Relaxed structures: In3Al5N7P

In In3Al5N7P, every In atom was replaced by Ga, As or Sb. Each began in the structure of In3Al5N7P, and the atoms and the lattice relaxed within its symmetry.

In3Al5N7P (P3m1), relaxed in PBEsol (VASP):
{"group": "P3m1", "cell": {"a": 3.282, "c": 22.466}, "sites": [["Al", "1a", 0, 0, 0.14], ["Al", "1a", 0, 0, 0.3836], ["Al", "1a", 0, 0, 0.6268], ["Al", "1a", 0, 0, 0.8409], ["Al", "1c", "2/3", "1/3", 0.7339], ["In", "1c", "2/3", "1/3", 0.0184], ["In", "1c", "2/3", "1/3", 0.2623], ["In", "1c", "2/3", "1/3", 0.5057], ["N", "1a", 0, 0, 0.2229], ["N", "1a", 0, 0, 0.4672], ["N", "1a", 0, 0, 0.7117], ["N", "1c", "2/3", "1/3", 0.1155], ["N", "1c", "2/3", "1/3", 0.3597], ["N", "1c", "2/3", "1/3", 0.6045], ["N", "1c", "2/3", "1/3", 0.819], ["P", "1a", 0, 0, 0.9478]]}

Ga3Al5N7P (P3m1), relaxed in PBEsol (VASP):
{"group": "P3m1", "cell": {"a": 3.203, "c": 21.065}, "sites": [["Al", "1a", 0, 0, 0.1394], ["Al", "1a", 0, 0, 0.3792], ["Al", "1a", 0, 0, 0.6185], ["Al", "1a", 0, 0, 0.8511], ["Al", "1c", "2/3", "1/3", 0.7349], ["Ga", "1c", "2/3", "1/3", 0.0206], ["Ga", "1c", "2/3", "1/3", 0.2598], ["Ga", "1c", "2/3", "1/3", 0.4992], ["N", "1a", 0, 0, 0.2296], ["N", "1a", 0, 0, 0.4697], ["N", "1a", 0, 0, 0.7091], ["N", "1c", "2/3", "1/3", 0.1133], ["N", "1c", "2/3", "1/3", 0.3533], ["N", "1c", "2/3", "1/3", 0.593], ["N", "1c", "2/3", "1/3", 0.8256], ["P", "1a", 0, 0, 0.9637]]}

As3Al5N7P (P3m1), unstable to distortion according to a learned potential, relaxed in PBEsol (VASP):
{"group": "P3m1", "cell": {"a": 3.182, "c": 25.307}, "sites": [["Al", "1a", 0, 0, 0.1282], ["Al", "1a", 0, 0, 0.3861], ["Al", "1a", 0, 0, 0.6513], ["Al", "1a", 0, 0, 0.8186], ["Al", "1c", "2/3", "1/3", 0.7348], ["As", "1c", "2/3", "1/3", 0.2461], ["As", "1c", "2/3", "1/3", 0.504], ["As", "1c", "2/3", "1/3", 0.9876], ["N", "1a", 0, 0, 0.2103], ["N", "1a", 0, 0, 0.4683], ["N", "1a", 0, 0, 0.7327], ["N", "1c", "2/3", "1/3", 0.119], ["N", "1c", "2/3", "1/3", 0.3771], ["N", "1c", "2/3", "1/3", 0.6457], ["N", "1c", "2/3", "1/3", 0.8179], ["P", "1a", 0, 0, 0.9322]]}

Sb3Al5N7P (P3m1), unstable to distortion according to a learned potential, relaxed in PBEsol (VASP):
{"group": "P3m1", "cell": {"a": 3.146, "c": 25.712}, "sites": [["Al", "1a", 0, 0, 0.1367], ["Al", "1a", 0, 0, 0.3909], ["Al", "1a", 0, 0, 0.6373], ["Al", "1a", 0, 0, 0.8277], ["Al", "1c", "2/3", "1/3", 0.7321], ["N", "1a", 0, 0, 0.2106], ["N", "1a", 0, 0, 0.4689], ["N", "1a", 0, 0, 0.7129], ["N", "1c", "2/3", "1/3", 0.1151], ["N", "1c", "2/3", "1/3", 0.3778], ["N", "1c", "2/3", "1/3", 0.6189], ["N", "1c", "2/3", "1/3", 0.8076], ["P", "1a", 0, 0, 0.9234], ["Sb", "1c", "2/3", "1/3", 0.0276], ["Sb", "1c", "2/3", "1/3", 0.2586], ["Sb", "1c", "2/3", "1/3", 0.5139]]}

As3Al5N7P (P3m1), held on the lattice of In3Al5N7P, relaxed in r2SCAN (VASP):
{"group": "P3m1", "cell": {"a": 3.292, "c": 22.401}, "sites": [["Al", "1a", 0, 0, 0.1512], ["Al", "1a", 0, 0, 0.3661], ["Al", "1a", 0, 0, 0.6401], ["Al", "1a", 0, 0, 0.819], ["Al", "1c", "2/3", "1/3", 0.7292], ["As", "1c", "2/3", "1/3", 0.2565], ["As", "1c", "2/3", "1/3", 0.49], ["As", "1c", "2/3", "1/3", 0.9983], ["N", "1a", 0, 0, 0.246], ["N", "1a", 0, 0, 0.4506], ["N", "1a", 0, 0, 0.7282], ["N", "1c", "2/3", "1/3", 0.146], ["N", "1c", "2/3", "1/3", 0.3446], ["N", "1c", "2/3", "1/3", 0.6352], ["N", "1c", "2/3", "1/3", 0.8197], ["P", "1a", 0, 0, 0.9393]]}

As3Al5N7P (P3m1), held on the lattice of In3Al5N7P, relaxed in PBEsol (VASP):
{"group": "P3m1", "cell": {"a": 3.282, "c": 22.465}, "sites": [["Al", "1a", 0, 0, 0.1508], ["Al", "1a", 0, 0, 0.3668], ["Al", "1a", 0, 0, 0.6388], ["Al", "1a", 0, 0, 0.8196], ["Al", "1c", "2/3", "1/3", 0.7289], ["As", "1c", "2/3", "1/3", 0.2565], ["As", "1c", "2/3", "1/3", 0.4911], ["As", "1c", "2/3", "1/3", 0.9993], ["N", "1a", 0, 0, 0.2455], ["N", "1a", 0, 0, 0.4514], ["N", "1a", 0, 0, 0.7276], ["N", "1c", "2/3", "1/3", 0.1459], ["N", "1c", "2/3", "1/3", 0.3448], ["N", "1c", "2/3", "1/3", 0.634], ["N", "1c", "2/3", "1/3", 0.8198], ["P", "1a", 0, 0, 0.9392]]}
